Computed properties of Rb2CaZn2Se4 (C2/m)

The starting structure is a calculated one from the Alexandria database (agm004563375).

Method
HSE06: hybrid DFT (our DFT code), gave the structure
r2SCAN: meta-GGA DFT (our DFT code), relaxed for itself
MACE-MPA-0+D3(BJ): machine-learned potential, relaxed for itself

Computing times, on virtual CPUs of a shared AMD EPYC server
Method | k-points | One run
HSE06 (our DFT code) | 6×4×6 | 98 s on 6 CPUs
HSE06 (VASP) | 4×2×4 | not given
r2SCAN (our DFT code) | 6×4×6 | 2.2 min on 1 CPU
mBEEF (VASP) | 6×4×6 | not given
r2SCAN+D3(BJ) (our DFT code) | 6×4×6 | 60 s on 1 CPU
DD-PBE0 (our DFT code) | 4×2×4 | 63 s on 2 CPUs
MACE-MPA-0+D3(BJ) | n/a | under 1 s on 1 CPU
One run is the wall time to compute the 9-atom cell from scratch, at fixed geometry with those k-points, plus any analysis of its bands, orbitals and charges, which differs between methods. One run of DD-PBE0 (our DFT code) leaves out the run for its permittivity. Semilocal runs correct the energies, forces and stresses of HSE06 (VASP) for a coarse k-mesh, and a single run's time leaves them out.

Structure
The crystal is monoclinic (C2/m). Its primitive cell in fractional coordinates:
a, b, c = 4.178, 8.15, 8.276 Å; α, β, γ = 108.59°, 104.62°, 90°
Ca 0 0 0
Zn 0.3284 0.0249 0.6569
Zn 0.6716 0.9751 0.3431
Se 0.2061 0.1651 0.4122
Se 0.7939 0.8349 0.5878
Se 0.4755 0.2318 0.9511
Se 0.5245 0.7682 0.0489
Rb 0.1257 0.5449 0.2514
Rb 0.8743 0.4551 0.7486

Properties
Property | Method and value
Band gap (eV) | HSE06 gives 2.76, r2SCAN gives 2.34
Formation energy (eV/atom) | HSE06 gives −1.335, r2SCAN gives −1.393, MACE-MPA-0+D3(BJ) gives −1.224
Volume per atom (Å³) | HSE06 gives 28.61, r2SCAN gives 28.18, MACE-MPA-0+D3(BJ) gives 27.42
Bulk modulus (GPa) | MACE-MPA-0+D3(BJ) gives 28
Harmonic-mean electron mass (m_e) | HSE06 gives 0.233, r2SCAN gives 0.244

In HSE06 the gap is nearly direct; the valence edge is mainly Se p; the conduction edge is mainly Se s and Zn s. LDA in the program GPAW disagrees on the band gap, giving 1.51 eV. Local-orbital LDA in the program SIESTA disagrees on the band gap, giving 1.59 eV.

Stability
At 0 K, PBEsol in our DFT code finds no imaginary vibration at the zone centre.